Crystal record: HfVSe4 (C2/m)

The starting structure is that of HfSe2 (P-3m1), with 1/2 of the Hf replaced by V in one ordered arrangement.

The geometry is from PBE+D3(BJ) (VASP, 500 eV cutoff) under symmetry constraints.

Computing times, on virtual CPUs of a shared server
Method | k-points | One run
PBE+D3(BJ) (VASP) | 10×7×10 | 3 min on 8 CPUs
One run is the wall time to compute the 6-atom cell from scratch, at fixed geometry with those k-points, plus any analysis of its bands, orbitals and charges, which differs between methods.

The density of states is a broadened average over interpolated bands, and can be 20% or more from the value at the Fermi level itself. The spins were started parallel, and another order may lie lower.

Property | PBE+D3(BJ)
Formation energy (eV/atom) | −0.952
Spin moment per atom (μB) | 0.19
Volume per atom (Å³) | 21.63
Density of states at E_F (states/eV per atom) | 0.48

It has no band gap in PBE+D3(BJ), and the states at the Fermi level are mainly V d and Se p.

The crystal is monoclinic (C2/m). Its primitive cell in JSON:
{"lattice_angstrom": [[0.0, 3.5337, 0.0], [-2.7709, 0.0, 5.4792], [3.9387, -1.7669, 5.4658]], "species": ["V", "Se", "Se", "Se", "Se", "Hf"], "fractional": [[0.5, 0.5, 0.0], [0.8705, 0.478, 0.741], [0.1295, 0.522, 0.259], [0.3658, 0.9573, 0.7316], [0.6342, 0.0427, 0.2684], [0.0, 0.0, 0.0]]}